Crystal record: Cd4HgTe5 (Imm2)

This crystal was derived from Cd4HgS5 (Imm2; itself made from CdS by substitution) by replacing S by Te.

How was it computed?
PBEsol: plane-wave DFT (our DFT code), gave the structure
HSE06@PBE: hybrid DFT (GPAW), at the PBEsol geometry
PET-OMat-S: machine-learned potential, relaxed for itself

Computing times, on virtual CPUs of a shared Intel Xeon (Granite Rapids) server
Method | k-points | One run
PBEsol (our DFT code) | 5×5×5 | 5.4 min on 1 CPU
r2SCAN (our DFT code) | 5×5×5 | 3 min on 2 CPUs
HSE06@PBE (GPAW) | 3×3×3 | not given
PET-OMat-S | n/a | under 1 s on 1 CPU
One run is the wall time to compute the 10-atom cell from scratch, at fixed geometry with those k-points, plus any analysis of its bands, orbitals and charges, which differs between methods.

Spin-orbit coupling is left out of the properties listed below, though the crystal holds Hg and Te.

Where are the atoms?
data_Cd4HgTe5
_symmetry_space_group_name_H-M 'Imm2'
_symmetry_Int_Tables_number 44
_cell_length_a 4.602
_cell_length_b 22.958
_cell_length_c 6.48
_cell_angle_alpha 90
_cell_angle_beta 90
_cell_angle_gamma 90
loop_
_atom_site_label
_atom_site_fract_x
_atom_site_fract_y
_atom_site_fract_z
Te1 0 0.3 0.2506
Te2 0 0.1002 0.2507
Te3 0 0.5 0.2485
Cd1 0 0.3998 0.9997
Cd2 0 0.2001 0.9999
Hg1 0 0 0.9996

What is known of its stability?
At 0 K, PBEsol finds no imaginary vibration at the zone centre.

What does the calculation predict?
Property | Method and value
Band gap (eV) | PBEsol gives 0.32, HSE06@PBE gives 1.11
Formation energy (eV/atom) | PBEsol gives −0.332, PET-OMat-S gives −0.400
Volume per atom (Å³) | PBEsol gives 34.23, PET-OMat-S gives 36.50
Bulk modulus (GPa) | PBEsol gives 41, PET-OMat-S gives 34

In PBEsol the gap is direct; the valence edge is mainly Te p; the conduction edge is mainly Cd s and Te s. Local-orbital LDA in the program SIESTA disagrees on the formation energy, giving −0.196 eV/atom.

What has been measured?
The measured band gap is 1.05 eV at 300 K (Kosyachenko et al., 2007; on samples of about this composition whose sites are disordered), while HSE06@PBE gives 1.11 eV.